Relaxed structures: LaMnSi

One point defect at a time was put into LaMnSi: Si vacancy; Mn vacancy; La vacancy. The perfect cell has 24 atoms. Its lattice was held, and the atoms relaxed.

LaMnSi (P4/nmm), spin-polarized, relaxed in PBE (VASP):
{"group": "P4/nmm", "origin": 2, "cell": {"a": 4.009, "c": 7.801}, "sites": [["La", "2c", 0.25, 0.25, 0.682], ["Mn", "2a", 0.25, 0.75, 0], ["Si", "2c", 0.25, 0.25, 0.1724]]}

A neutral Si vacancy in LaMnSi (P4/nmm), 24-atom cell, spin-polarized, relaxed in PBE (VASP):
{"group": "I4mm", "cell": {"a": 8.018, "c": 15.603}, "sites": [["La", "2a", 0, 0, 0.4034], ["La", "2a", 0, 0, 0.9127], ["La", "4b", 0, 0.5, 0.4107], ["La", "8c", 0.2463, 0.2463, 0.595], ["Mn", "8d", 0, 0.2459, 0.7477], ["Mn", "8d", 0, 0.2487, 0.2494], ["Si", "2a", 0, 0, 0.1619], ["Si", "4b", 0, 0.5, 0.1643], ["Si", "8c", 0.2486, 0.2486, 0.8349]]}

A neutral Mn vacancy in LaMnSi (P4/nmm), 24-atom cell, spin-polarized, relaxed in PBE (VASP):
{"group": "I-4m2", "cell": {"a": 8.018, "c": 15.603}, "sites": [["La", "8i", 0, 0.2397, 0.1544], ["La", "8i", 0, 0.2622, 0.656], ["Mn", "2b", 0, 0, 0.5], ["Mn", "4f", 0, 0.5, 0.0089], ["Mn", "8g", 0.2325, 0.2325, 0.5], ["Si", "8i", 0, 0.2415, 0.9363], ["Si", "8i", 0, 0.2472, 0.4041]]}

A neutral La vacancy in LaMnSi (P4/nmm), 24-atom cell, spin-polarized, relaxed in PBE (VASP):
{"group": "I4mm", "cell": {"a": 8.018, "c": 15.603}, "sites": [["La", "2a", 0, 0, 0.9045], ["La", "4b", 0, 0.5, 0.4089], ["La", "8c", 0.2476, 0.2476, 0.5893], ["Mn", "8d", 0, 0.246, 0.2486], ["Mn", "8d", 0, 0.2538, 0.752], ["Si", "2a", 0, 0, 0.1591], ["Si", "2a", 0, 0, 0.6712], ["Si", "4b", 0, 0.5, 0.1643], ["Si", "8c", 0.2442, 0.2442, 0.3375]]}
